Relaxed structures: TaPtAl

One point defect at a time was put into TaPtAl: Al vacancy; Pt-on-Ta antisite; Al-on-Pt antisite. The perfect cell has 24 atoms. Its lattice was held, and the atoms relaxed.

A neutral Al vacancy in TaPtAl (F-43m), 24-atom cell, spin-polarized, relaxed in r2SCAN:
{"group": "F-43m", "cell": {"a": 12.069}, "sites": [["Al", "4c", 0.25, 0.25, 0.25], ["Al", "24f", 0, 0, 0.2482], ["Pt", "16e", 0.1234, 0.1234, 0.6234], ["Pt", "16e", 0.1253, 0.1253, 0.1253], ["Ta", "4a", 0, 0, 0], ["Ta", "4b", 0, 0, 0.5], ["Ta", "24g", 0.0019, 0.25, 0.75]]}

A neutral Al vacancy in TaPtAl (F-43m), 24-atom cell, spin-polarized, relaxed in PBEsol:
{"group": "F-43m", "cell": {"a": 12.023}, "sites": [["Al", "4c", 0.25, 0.25, 0.25], ["Al", "24f", 0, 0, 0.2483], ["Pt", "16e", 0.1236, 0.1236, 0.6236], ["Pt", "16e", 0.1253, 0.1253, 0.1253], ["Ta", "4a", 0, 0, 0], ["Ta", "4b", 0, 0, 0.5], ["Ta", "24g", 0.002, 0.25, 0.75]]}

A neutral Pt-on-Ta antisite in TaPtAl (F-43m), 24-atom cell, relaxed in r2SCAN:
{"group": "F-43m", "cell": {"a": 12.069}, "sites": [["Al", "4c", 0.25, 0.25, 0.25], ["Al", "4d", 0.25, 0.25, 0.75], ["Al", "24f", 0, 0, 0.2472], ["Pt", "4a", 0, 0, 0], ["Pt", "16e", 0.1252, 0.1252, 0.6252], ["Pt", "16e", 0.1281, 0.1281, 0.1281], ["Ta", "4b", 0, 0, 0.5], ["Ta", "24g", 0.0017, 0.25, 0.75]]}

A neutral Pt-on-Ta antisite in TaPtAl (F-43m), 24-atom cell, relaxed in PBEsol:
{"group": "F-43m", "cell": {"a": 12.023}, "sites": [["Al", "4c", 0.25, 0.25, 0.25], ["Al", "4d", 0.25, 0.25, 0.75], ["Al", "24f", 0, 0, 0.246], ["Pt", "4a", 0, 0, 0], ["Pt", "16e", 0.1251, 0.1251, 0.6251], ["Pt", "16e", 0.1284, 0.1284, 0.1284], ["Ta", "4b", 0, 0, 0.5], ["Ta", "24g", 0.0014, 0.25, 0.75]]}

A neutral Al-on-Pt antisite in TaPtAl (F-43m), 24-atom cell, spin-polarized, relaxed in r2SCAN:
{"group": "F-43m", "cell": {"a": 12.069}, "sites": [["Al", "4d", 0.25, 0.25, 0.75], ["Al", "16e", 0.1248, 0.1248, 0.8752], ["Al", "16e", 0.1254, 0.1254, 0.3746], ["Pt", "4c", 0.25, 0.25, 0.25], ["Pt", "24f", 0, 0, 0.2493], ["Ta", "16e", 0.1225, 0.1225, 0.6225], ["Ta", "16e", 0.1252, 0.1252, 0.1252]]}

A neutral Al-on-Pt antisite in TaPtAl (F-43m), 24-atom cell, spin-polarized, relaxed in PBEsol (doubtful):
{"group": "F-43m", "cell": {"a": 12.023}, "sites": [["Al", "4d", 0.25, 0.25, 0.75], ["Al", "16e", 0.1249, 0.1249, 0.8751], ["Al", "16e", 0.125, 0.125, 0.375], ["Pt", "4c", 0.25, 0.25, 0.25], ["Pt", "24f", 0, 0, 0.2494], ["Ta", "16e", 0.1242, 0.1242, 0.6242], ["Ta", "16e", 0.1254, 0.1254, 0.1254]]}
